HfTiNi8 (P4/m)

HfTiNi8 was built from TiNi4 (I4/m) by replacing 50% of the Ti by Hf in an ordered pattern.

We optimised the atoms and lattice with plane-wave r2SCAN, keeping the symmetry. For comparison we relaxed it with the hybrid HSE06, PBEsol and the machine-learned potential SevenNet-l3i5.

Computing times, on virtual CPUs of a shared AMD EPYC server
Method | k-points | One run
r2SCAN | 9×6×6 | 66 s on 1 CPU
PBEsol | 9×6×6 | 37 s on 1 CPU
r2SCAN+rVV10 | 9×6×6 | 66 s on 2 CPUs
HSE06 | 9×6×6 | 62 s on 8 CPUs
SevenNet-l3i5 | n/a | under 1 s on 1 CPU
One run is the wall time to compute the 10-atom cell from scratch, at fixed geometry with those k-points, plus any analysis of its bands, orbitals and charges, which differs between methods.

The properties listed below are for a state with no moment on Ni. HSE06 tends to make a metal's bands too wide and its moments too large, so a GGA is often nearer to measurement. The density of states is a broadened average over interpolated bands, and can be 20% or more from the value at the Fermi level itself.

The crystal is tetragonal (P4/m). Its primitive cell in POSCAR format:
HfTiNi8
1.0
0 0 -3.607
0 5.7169 0
5.7169 0 0
Hf Ti Ni
1 1 8
Direct
0 0 0
0.5 0.5 0.5
0 0.1964 0.4139
0.5 0.6857 0.9025
0.5 0.3143 0.0975
0 0.8036 0.5861
0 0.5861 0.1964
0.5 0.0975 0.6857
0.5 0.9025 0.3143
0 0.4139 0.8036

Property | r2SCAN | HSE06 | PBEsol | SevenNet-l3i5
Formation energy (eV/atom) | −0.255 | −0.185 | −0.311 | −0.396
Volume per atom (Å³) | 11.79 | 11.80 | 11.66 | 12.01
Bulk modulus (GPa) | 203 | 195 | 206 | 195
Density of states within 0.4 eV of E_F (states/eV per atom) | 1.15 | 0.66 | 1.19 | n/a
Shear modulus (GPa) | 64 | 54 | 67 | 59
Debye temperature from elasticity (K) | 376 | 348 | 385 | 362

It has no band gap in r2SCAN, and the states at the Fermi level are mainly Ni d. It has none in HSE06 either.

At 0 K, PBEsol finds no imaginary vibration at the zone centre. Its r2SCAN energy of mixing from TiNi4 and HfNi4 in the I4/m structure is +5 meV/atom.